LaAuZn (Pnma)

This crystal was modelled from SrPdZn (Pnma) by replacing Pd by Au, then replacing Sr by Ca, then replacing Ca by La.

Method
Structure relaxed by r2SCAN in our DFT code. Also run on that structure: the hybrid HSE12s+SOC (our DFT code). Relaxed separately: the hybrid HSE06 (our DFT code) and PBEsol (our DFT code).

Computing times, on virtual CPUs of a shared AMD EPYC server
Method | k-points | One run
r2SCAN (our DFT code) | 4×7×4 | 1.9 min on 1 CPU
PBEsol (our DFT code) | 4×7×4 | 70 s on 1 CPU
r2SCAN+SOC (our DFT code) | 4×7×4 | 3 min on 4 CPUs
HSE12s+SOC (our DFT code) | 4×7×4 | 8.6 min on 16 CPUs
HSE06 (our DFT code) | 4×7×4 | 91 s on 8 CPUs
One run is the wall time to compute the 12-atom cell from scratch, at fixed geometry with those k-points, plus any analysis of its bands, orbitals and charges, which differs between methods.

HSE06 tends to make a metal's bands too wide and its moments too large, so a GGA is often nearer to measurement. HSE12s+SOC tends to make a metal's bands too wide and its moments too large, so a GGA is often nearer to measurement. HSE12s is a refit of the screened hybrid HSE06, with more exact exchange of half the range. The density of states is a broadened average over interpolated bands, and can be 20% or more from the value at the Fermi level itself.

Properties
Property | Method and value
Formation energy (eV/atom) | r2SCAN gives −0.725, HSE06 gives −0.696, PBEsol gives −0.658
Volume per atom (Å³) | r2SCAN gives 22.89, HSE06 gives 23.07, PBEsol gives 21.86
Bulk modulus (GPa) | PBEsol gives 80
Density of states within 0.4 eV of E_F (states/eV per atom) | r2SCAN gives 0.67, HSE06 gives 0.52, PBEsol gives 0.68, HSE12s+SOC gives 0.56
Shear modulus (GPa) | PBEsol gives 26
Debye temperature from elasticity (K) | PBEsol gives 191

It has no band gap in r2SCAN. It has none in HSE12s+SOC or HSE06 either. r2SCAN in the program GPAW has no result, as it didn't converge within the allowed steps.

Stability
At 0 K, PBEsol finds no imaginary vibration at the zone centre.

Structure
Orthorhombic, Pnma (No. 62), with a = 7.415 Å, b = 4.626 Å, c = 8.009 Å
Zn 4c (0.203, 1/4, 0.419)
La 4c (0.007, 1/4, 0.778)
Au 4c (0.277, 1/4, 0.087)